Relaxed structures: BaAgCuSe2

In BaAgCuSe2, a fraction x of the Se atoms was replaced by S. Every composition used one cell of 10 atoms with 4 of these sites, and the atoms and the lattice relaxed.

BaAgCuSe2 (Cmme), relaxed in LDA (VASP):
{"group": "Cmme", "cell": {"a": 5.799, "b": 13.849, "c": 5.593}, "sites": [["Ag", "4a", 0.25, 0, 0], ["Ba", "4g", 0, 0.25, 0.756], ["Cu", "4d", 0, 0, 0.5], ["Se", "8m", 0, 0.1287, 0.2547]]}

BaAgCuSe2 (Cmme), relaxed in BEEF-vdW (VASP):
{"group": "Cmme", "cell": {"a": 6.127, "b": 14.399, "c": 5.804}, "sites": [["Ag", "4a", 0.25, 0, 0], ["Ba", "4g", 0, 0.25, 0.7537], ["Cu", "4d", 0, 0, 0.5], ["Se", "8m", 0, 0.1288, 0.2576]]}

BaAgCuSe2 (Cmme), relaxed in r2SCAN+SOC (our DFT code):
{"group": "Cmme", "cell": {"a": 6.005, "b": 14.215, "c": 5.73}, "sites": [["Ag", "4a", 0.25, 0, 0], ["Ba", "4g", 0, 0.25, 0.7541], ["Cu", "4d", 0, 0, 0.5], ["Se", "8m", 0, 0.127, 0.2566]]}

Ba2Ag2Cu2Se3S (Cm), relaxed in PBEsol (our DFT code):
{"group": "Cm", "cell": {"a": 13.765, "b": 5.851, "c": 5.639, "beta": 90.17}, "sites": [["Ag", "4b", 0.0018, 0.2488, 0.9658], ["Ba", "2a", 0.2431, 0, 0.2444], ["Ba", "2a", 0.2482, 0.5, 0.7545], ["Cu", "2a", 0.002, 0, 0.5376], ["Cu", "2a", 0.0024, 0.5, 0.5303], ["S", "2a", 0.1332, 0, 0.7458], ["Se", "2a", 0.1224, 0.5, 0.2533], ["Se", "2a", 0.3635, 0, 0.745], ["Se", "2a", 0.3815, 0.5, 0.2574]]}

Ba2Ag2Cu2Se3S (Cm), relaxed in r2SCAN (our DFT code):
{"group": "Cm", "cell": {"a": 14.06, "b": 5.981, "c": 5.68, "beta": 90.17}, "sites": [["Ag", "4b", 0.0016, 0.2485, 0.9678], ["Ba", "2a", 0.243, 0, 0.2465], ["Ba", "2a", 0.2492, 0.5, 0.7541], ["Cu", "2a", 0.0008, 0.5, 0.5236], ["Cu", "2a", 0.003, 0, 0.5332], ["S", "2a", 0.1309, 0, 0.7452], ["Se", "2a", 0.1223, 0.5, 0.2561], ["Se", "2a", 0.3659, 0, 0.7448], ["Se", "2a", 0.3818, 0.5, 0.2608]]}

Ba2Ag2Cu2Se3S (Cm), relaxed in BEEF-vdW (VASP):
{"group": "Cm", "cell": {"a": 14.235, "b": 6.101, "c": 5.748, "beta": 90.17}, "sites": [["Ag", "4b", 0.0012, 0.2488, 0.9742], ["Ba", "2a", 0.2421, 0, 0.2467], ["Ba", "2a", 0.2496, 0.5, 0.7536], ["Cu", "2a", 0.0036, 0, 0.5295], ["Cu", "2a", 0.5, 0, 0.515], ["S", "2a", 0.1316, 0, 0.7448], ["Se", "2a", 0.1259, 0.5, 0.2566], ["Se", "2a", 0.3655, 0, 0.7431], ["Se", "2a", 0.3792, 0.5, 0.2624]]}

Ba2Ag2Cu2Se3S (Cm), relaxed in r2SCAN+SOC (our DFT code):
{"group": "Cm", "cell": {"a": 14.06, "b": 5.979, "c": 5.68, "beta": 90.17}, "sites": [["Ag", "4b", 0.0016, 0.2485, 0.9675], ["Ba", "2a", 0.243, 0, 0.2464], ["Ba", "2a", 0.2491, 0.5, 0.7541], ["Cu", "2a", 0.0008, 0.5, 0.5239], ["Cu", "2a", 0.0029, 0, 0.5334], ["S", "2a", 0.1309, 0, 0.7453], ["Se", "2a", 0.1223, 0.5, 0.2561], ["Se", "2a", 0.3659, 0, 0.7449], ["Se", "2a", 0.3818, 0.5, 0.2608]]}

Ba2Ag2Cu2Se3S (Cm), relaxed in LDA (SIESTA):
{"group": "Cm", "cell": {"a": 13.761, "b": 5.745, "c": 5.618, "beta": 90.18}, "sites": [["Ag", "4b", 0.0025, 0.2486, 0.9672], ["Ba", "2a", 0.2442, 0, 0.2437], ["Ba", "2a", 0.247, 0.5, 0.7547], ["Cu", "2a", 0.0017, 0, 0.5374], ["Cu", "2a", 0.003, 0.5, 0.5316], ["S", "2a", 0.1337, 0, 0.7443], ["Se", "2a", 0.1239, 0.5, 0.2532], ["Se", "2a", 0.362, 0, 0.7446], ["Se", "2a", 0.3797, 0.5, 0.2562]]}

BaAgCuSeS (C2/m), relaxed in PBEsol (our DFT code):
{"group": "C2/m", "cell": {"a": 13.726, "b": 5.871, "c": 5.489, "beta": 90.51}, "sites": [["Ag", "4g", 0, 0.2452, 0], ["Ba", "4i", 0.2438, 0, 0.2439], ["Cu", "2c", 0, 0, 0.5], ["Cu", "2d", 0, 0.5, 0.5], ["S", "4i", 0.1246, 0, 0.7425], ["Se", "4i", 0.1309, 0.5, 0.2537]]}

BaAgCuSeS (C2/m), relaxed in r2SCAN (our DFT code):
{"group": "C2/m", "cell": {"a": 13.983, "b": 6.007, "c": 5.554, "beta": 90.46}, "sites": [["Ag", "4g", 0, 0.2445, 0], ["Ba", "4i", 0.243, 0, 0.2453], ["Cu", "2c", 0, 0, 0.5], ["Cu", "2d", 0, 0.5, 0.5], ["S", "4i", 0.123, 0, 0.7403], ["Se", "4i", 0.1294, 0.5, 0.2548]]}

BaAgCuSeS (C2/m), relaxed in LDA (VASP):
{"group": "C2/m", "cell": {"a": 13.611, "b": 5.78, "c": 5.441, "beta": 90.53}, "sites": [["Ag", "4g", 0, 0.245, 0], ["Ba", "4i", 0.2447, 0, 0.2434], ["Cu", "2c", 0, 0, 0.5], ["Cu", "2d", 0, 0.5, 0.5], ["S", "4i", 0.1248, 0, 0.7428], ["Se", "4i", 0.1308, 0.5, 0.2533]]}

BaAgCuSeS (C2/m), relaxed in BEEF-vdW (VASP):
{"group": "C2/m", "cell": {"a": 14.176, "b": 6.147, "c": 5.597, "beta": 90.41}, "sites": [["Ag", "4g", 0, 0.2468, 0], ["Ba", "4i", 0.2402, 0, 0.2455], ["Cu", "2c", 0, 0, 0.5], ["Cu", "2d", 0, 0.5, 0.5], ["S", "4i", 0.1239, 0, 0.7403], ["Se", "4i", 0.1317, 0.5, 0.2564]]}

BaAgCuSeS (C2/m), relaxed in r2SCAN+SOC (our DFT code):
{"group": "C2/m", "cell": {"a": 13.983, "b": 6.006, "c": 5.553, "beta": 90.46}, "sites": [["Ag", "4g", 0, 0.2446, 0], ["Ba", "4i", 0.243, 0, 0.2452], ["Cu", "2c", 0, 0, 0.5], ["Cu", "2d", 0, 0.5, 0.5], ["S", "4i", 0.123, 0, 0.7404], ["Se", "4i", 0.1294, 0.5, 0.2548]]}

Ba2Ag2Cu2SeS3 (Cm), relaxed in PBEsol (our DFT code):
{"group": "Cm", "cell": {"a": 13.517, "b": 5.798, "c": 5.493, "beta": 90.21}, "sites": [["Ag", "4b", 0.4986, 0.2533, 0.974], ["Ba", "2a", 0.2522, 0, 0.2447], ["Ba", "2a", 0.2556, 0.5, 0.7557], ["Cu", "2a", 0.0004, 0, 0.5122], ["Cu", "2a", 0.4978, 0, 0.536], ["S", "2a", 0.1303, 0, 0.7409], ["S", "2a", 0.3653, 0, 0.7484], ["S", "2a", 0.3787, 0.5, 0.2552], ["Se", "2a", 0.1225, 0.5, 0.2588]]}

Ba2Ag2Cu2SeS3 (Cm), relaxed in r2SCAN (our DFT code):
{"group": "Cm", "cell": {"a": 13.794, "b": 5.926, "c": 5.542, "beta": 90.2}, "sites": [["Ag", "4b", 0.4989, 0.2533, 0.9751], ["Ba", "2a", 0.2513, 0, 0.2464], ["Ba", "2a", 0.2561, 0.5, 0.7551], ["Cu", "2a", 0.0009, 0, 0.5097], ["Cu", "2a", 0.4969, 0, 0.5319], ["S", "2a", 0.1283, 0, 0.7396], ["S", "2a", 0.3674, 0, 0.7477], ["S", "2a", 0.3794, 0.5, 0.2586], ["Se", "2a", 0.1219, 0.5, 0.261]]}

Ba2Ag2Cu2SeS3 (Cm), relaxed in BEEF-vdW (VASP):
{"group": "Cm", "cell": {"a": 13.963, "b": 6.045, "c": 5.591, "beta": 90.18}, "sites": [["Ag", "4b", 0.4995, 0.2527, 0.981], ["Ba", "2a", 0.2508, 0, 0.2467], ["Ba", "2a", 0.2577, 0.5, 0.7548], ["Cu", "2a", 0.0011, 0, 0.5029], ["Cu", "2a", 0.496, 0, 0.5273], ["S", "2a", 0.1283, 0, 0.7378], ["S", "2a", 0.3662, 0, 0.7469], ["S", "2a", 0.3762, 0.5, 0.259], ["Se", "2a", 0.1247, 0.5, 0.2626]]}

Ba2Ag2Cu2SeS3 (Cm), relaxed in r2SCAN+SOC (our DFT code):
{"group": "Cm", "cell": {"a": 13.792, "b": 5.924, "c": 5.543, "beta": 90.19}, "sites": [["Ag", "4b", 0.4989, 0.2533, 0.9748], ["Ba", "2a", 0.2514, 0, 0.2463], ["Ba", "2a", 0.256, 0.5, 0.7551], ["Cu", "2a", 0.0009, 0, 0.5098], ["Cu", "2a", 0.497, 0, 0.5322], ["S", "2a", 0.1283, 0, 0.7397], ["S", "2a", 0.3673, 0, 0.7477], ["S", "2a", 0.3794, 0.5, 0.2585], ["Se", "2a", 0.1219, 0.5, 0.261]]}

Ba2Ag2Cu2SeS3 (Cm), relaxed in LDA (SIESTA):
{"group": "Cm", "cell": {"a": 13.449, "b": 5.696, "c": 5.486, "beta": 90.16}, "sites": [["Ag", "4b", 0.4979, 0.2534, 0.9752], ["Ba", "2a", 0.2533, 0, 0.2445], ["Ba", "2a", 0.2548, 0.5, 0.7556], ["Cu", "2a", 0.0005, 0, 0.5117], ["Cu", "2a", 0.4979, 0, 0.5361], ["S", "2a", 0.1312, 0, 0.7413], ["S", "2a", 0.3642, 0, 0.7476], ["S", "2a", 0.3779, 0.5, 0.2552], ["Se", "2a", 0.1243, 0.5, 0.2576]]}

BaAgCuS2 (Cmme), relaxed in PBEsol (our DFT code):
{"group": "Cmme", "cell": {"a": 5.774, "b": 13.445, "c": 5.382}, "sites": [["Ag", "4a", 0.25, 0, 0], ["Ba", "4g", 0, 0.25, 0.7563], ["Cu", "4d", 0, 0, 0.5], ["S", "8m", 0, 0.1272, 0.2571]]}

BaAgCuS2 (Cmme), relaxed in r2SCAN (our DFT code):
{"group": "Cmme", "cell": {"a": 5.898, "b": 13.687, "c": 5.453}, "sites": [["Ag", "4a", 0.25, 0, 0], ["Ba", "4g", 0, 0.25, 0.7551], ["Cu", "4d", 0, 0, 0.5], ["S", "8m", 0, 0.1258, 0.259]]}

BaAgCuS2 (Cmme), relaxed in BEEF-vdW (VASP):
{"group": "Cmme", "cell": {"a": 6.011, "b": 13.842, "c": 5.502}, "sites": [["Ag", "4a", 0.25, 0, 0], ["Ba", "4g", 0, 0.25, 0.7546], ["Cu", "4d", 0, 0, 0.5], ["S", "8m", 0, 0.1275, 0.26]]}

BaAgCuS2 (Cmme), relaxed in r2SCAN+SOC (our DFT code):
{"group": "Cmme", "cell": {"a": 5.896, "b": 13.686, "c": 5.453}, "sites": [["Ag", "4a", 0.25, 0, 0], ["Ba", "4g", 0, 0.25, 0.7551], ["Cu", "4d", 0, 0, 0.5], ["S", "8m", 0, 0.1258, 0.259]]}

BaAgCuS2 (Cmme), relaxed in LDA (SIESTA):
{"group": "Cmme", "cell": {"a": 5.671, "b": 13.361, "c": 5.375}, "sites": [["Ag", "4a", 0.25, 0, 0], ["Ba", "4g", 0, 0.25, 0.7565], ["Cu", "4d", 0, 0, 0.5], ["S", "8m", 0, 0.1283, 0.257]]}
